BaSrSc4O8 (F-43m)

This crystal was modelled from SrSc2O4 (Fd-3m) by replacing 50% of the Sr by Ba in an ordered pattern.

How was it computed?
HSE06: hybrid DFT (VASP), gave the structure
r2SCAN: meta-GGA DFT (VASP), relaxed for itself
SevenNet-l3i5: machine-learned potential, relaxed for itself
r2SCAN-L: meta-GGA DFT (VASP), relaxed for itself

Computing times, on virtual CPUs of a shared AMD EPYC server
Method | k-points | One run
HSE06 (VASP) | 2×2×2 | 7.1 min on 8 CPUs
r2SCAN (VASP) | 5×5×5 | 4.7 min on 2 CPUs
r2SCAN-L (VASP) | 5×5×5 | 2.5 min on 4 CPUs
SCAN (VASP) | 5×5×5 | 6.3 min on 4 CPUs
DD-r2SCANH (VASP) | 3×3×3 | 8.9 min on 16 CPUs
SevenNet-l3i5 | n/a | under 1 s on 1 CPU
One run is the wall time to compute the 14-atom cell from scratch, at fixed geometry with those k-points, plus any analysis of its bands, orbitals and charges, which differs between methods. One run of DD-r2SCANH (VASP) leaves out the run for its permittivity. Semilocal runs correct the energies, forces and stresses of HSE06 (VASP) for a coarse k-mesh, and a single run's time leaves them out.

r2SCAN-L is an orbital-free form of r2SCAN, which takes the density's Laplacian in place of the kinetic energy density. r2SCAN-L typically makes a semiconductor's gap 0.8 eV too narrow. The HSE06 k-mesh is coarse, which can put its gap about 0.1 eV off.

What does the calculation predict?
Property | HSE06 | r2SCAN | SevenNet-l3i5 | r2SCAN-L
Band gap (eV) | 5.03 | 3.81 | n/a | 3.48
Formation energy (eV/atom) | −3.450 | −3.572 | −3.249 | n/a
Volume per atom (Å³) | 14.62 | 14.71 | 15.03 | 14.63
Bulk modulus (GPa) | 135 | 134 | 119 | n/a
Harmonic-mean electron mass (m_e) | n/a | 0.901 | n/a | 0.941
Harmonic-mean hole mass (m_e) | n/a | 1.60 | n/a | 1.68

In HSE06 the gap is indirect; the valence edge is mainly O p; the conduction edge is mainly Sc d.

What is known of its stability?
At 0 K, PBEsol in the program VASP finds no imaginary vibration at the zone centre. Its HSE06 energy of mixing from SrSc2O4 and BaSc2O4 in the Fd-3m structure is +4 meV/atom.

Where are the atoms?
The crystal is cubic, F-43m (No. 216), with a = 9.356 Å. Its sites are O 16e (0.102, 0.102, 0.102), 16e (0.145, 0.145, 0.645); Sc 16e (0.125, 0.125, 0.875); Ba 4c (1/4, 1/4, 1/4); Sr 4b (0, 0, 1/2). Ba has 4 O at 2.40 Å; Sr has 4 O at 2.35 Å; Sc has 6 O at 2.14 to 2.17 Å.